Relaxed structures: Mg3ZnO4

Films of Mg3ZnO4 with (110) faces were cut to different thicknesses. Each has the bulk's composition, and bare surfaces. Indices refer to the conventional cell of the ordered crystal (P4/mmm). On the cubic axes of the simpler crystal in which Mg and Zn aren't told apart, (110) is of the type {100}. The in-plane lattice was held at the bulk's, and all atoms relaxed.

The (110) surface of Mg3ZnO4 (P4/mmm), 4.2 Å film, relaxed in PBEsol:
16
Lattice="8.4486 0 0 0 4.2305 0 0 0 15.1152" pbc="T T F"
O 0 0 6.429
Mg 2.093 0 6.526
O 4.224 0 6.478
Mg 6.356 0 6.526
Zn 0 2.115 6.548
O 2.112 2.115 6.487
Mg 4.224 2.115 6.541
O 6.337 2.115 6.487
Zn 0 0 8.567
O 2.112 0 8.628
Mg 4.224 0 8.574
O 6.337 0 8.628
Mg 2.093 2.115 8.59
O 4.224 2.115 8.637
Mg 6.356 2.115 8.59
O 0 2.115 8.687

The (110) surface of Mg3ZnO4 (P4/mmm), 6.3 Å film, relaxed in PBEsol:
24
Lattice="8.4486 0 0 0 4.2305 0 0 0 17.2305" pbc="T T F"
O 0 0 6.442
Mg 2.096 0 6.529
O 4.224 0 6.488
Mg 6.353 0 6.529
Zn 0 2.115 6.501
O 2.112 2.115 6.491
Mg 4.224 2.115 6.537
O 6.336 2.115 6.491
Zn 0 0 8.615
O 2.128 0 8.615
Mg 4.224 0 8.615
O 6.321 0 8.615
O 0 2.115 8.615
Mg 2.091 2.115 8.615
O 4.224 2.115 8.615
Mg 6.358 2.115 8.615
Mg 2.096 0 10.702
O 4.224 0 10.743
Mg 6.353 0 10.702
Zn 0 2.115 10.729
O 2.112 2.115 10.74
Mg 4.224 2.115 10.694
O 6.336 2.115 10.74
O 0 0 10.788

The (110) surface of Mg3ZnO4 (P4/mmm), 8.5 Å film, relaxed in PBEsol:
32
Lattice="8.4486 0 0 0 4.2305 0 0 0 19.3457" pbc="T T F"
O 0 0 6.433
Mg 2.1 0 6.53
O 4.224 0 6.487
Mg 6.349 0 6.53
Zn 0 2.115 6.504
O 2.111 2.115 6.493
Mg 4.224 2.115 6.543
O 6.338 2.115 6.493
Zn 0 0 8.58
O 2.13 0 8.619
Mg 4.224 0 8.615
O 6.319 0 8.619
O 0 2.115 8.628
Mg 2.092 2.115 8.618
O 4.224 2.115 8.621
Mg 6.356 2.115 8.618
O 0 0 10.718
Mg 2.092 0 10.728
O 4.224 0 10.724
Mg 6.356 0 10.728
O 2.13 2.115 10.726
Mg 4.224 2.115 10.73
O 6.319 2.115 10.726
Zn 0 2.115 10.766
Zn 0 0 12.842
Mg 4.224 0 12.803
Mg 2.1 2.115 12.816
Mg 6.349 2.115 12.816
O 2.111 0 12.853
O 6.338 0 12.853
O 0 2.115 12.912
O 4.224 2.115 12.859

The (110) surface of Mg3ZnO4 (P4/mmm), 10.6 Å film, relaxed in PBEsol:
40
Lattice="8.4486 0 0 0 4.2305 0 0 0 21.4609" pbc="T T F"
O 0 0 6.433
Mg 2.1 0 6.53
O 4.224 0 6.489
Mg 6.348 0 6.53
Zn 0 2.115 6.499
O 2.111 2.115 6.493
Mg 4.224 2.115 6.543
O 6.338 2.115 6.493
Zn 0 0 8.581
O 2.128 0 8.62
Mg 4.224 0 8.62
O 6.321 0 8.62
O 0 2.115 8.62
Mg 2.096 2.115 8.618
O 4.224 2.115 8.621
Mg 6.353 2.115 8.618
O 0 0 10.73
Mg 2.094 0 10.73
O 4.224 0 10.73
Mg 6.354 0 10.73
Zn 0 2.115 10.73
O 2.132 2.115 10.73
Mg 4.224 2.115 10.73
O 6.317 2.115 10.73
O 2.128 0 12.841
Mg 4.224 0 12.841
O 6.321 0 12.841
O 0 2.115 12.841
Mg 2.096 2.115 12.843
O 4.224 2.115 12.84
Mg 6.353 2.115 12.843
Zn 0 0 12.88
Mg 2.1 0 14.93
Mg 6.348 0 14.93
Mg 4.224 2.115 14.918
O 0 0 15.028
O 4.224 0 14.972
Zn 0 2.115 14.962
O 2.111 2.115 14.968
O 6.338 2.115 14.968
